CsVOBr2Cl2 (C2)

This crystal was derived from CsVOCl4 (C2) by replacing 50% of the Cl by Br in an ordered pattern.

Method
Structure relaxed by r2SCAN in our DFT code. Relaxed separately: the hybrid HSE06 (VASP), PBEsol (our DFT code) and the machine-learned potential PET-OMAD-S.

Computing times, on virtual CPUs of a shared AMD EPYC server
Method | k-points | One run
r2SCAN (our DFT code) | 5×5×4 | 65 s on 1 CPU
PBEsol (our DFT code) | 5×5×4 | 40 s on 1 CPU
r2SCAN+D3(BJ)-ATM (our DFT code) | 5×5×4 | 41 s on 1 CPU
mBEEF (VASP) | 5×5×4 | not given
N12-SX (VASP) | 3×3×2 | not given
HSE06 (VASP) | 3×3×2 | not given
PET-OMAD-S | n/a | under 1 s on 1 CPU
One run is the wall time to compute the 7-atom cell from scratch, at fixed geometry with those k-points, plus any analysis of its bands, orbitals and charges, which differs between methods. Semilocal runs correct the energies, forces and stresses of N12-SX (VASP) and HSE06 (VASP) for a coarse k-mesh, and a single run's time leaves them out.

The formation energy's elemental references include the Br2 molecule. The HSE06 k-mesh is coarse, which can put its gap about 0.05 eV off.

Structure
Monoclinic, C2 (No. 5), with a = 11.939 Å, b = 5.152 Å, c = 7.357 Å, β = 110.1°
O 2b (0, 0.108, 1/2)
Cl 4c (0.1322, 0.517, 0.356)
Br 4c (0.3425, 0.012, 0.191)
V 2b (0, 0.411, 1/2)
Cs 2a (0, 0.008, 0)

Properties
Property | Method and value
Band gap (eV) | r2SCAN gives 1.26, HSE06 gives 2.34, PBEsol gives 0.97
Formation energy (eV/atom) | r2SCAN gives −1.758, HSE06 gives −1.627, PBEsol gives −1.591
Volume per atom (Å³) | r2SCAN gives 30.36, HSE06 gives 32.95, PBEsol gives 29.35, PET-OMAD-S gives 28.94
Bulk modulus (GPa) | PBEsol gives 8, PET-OMAD-S gives 8
Shear modulus (GPa) | PBEsol gives 4, PET-OMAD-S gives 3
Debye temperature from elasticity (K) | PBEsol gives 109, PET-OMAD-S gives 106

In r2SCAN the gap is nearly direct; the valence edge is mainly Br p and Cl p; the conduction edge is mainly V d.

Stability
At 0 K, r2SCAN finds no imaginary vibration at the zone centre, though PET-OMAD-S finds a vibration that is very soft or unstable.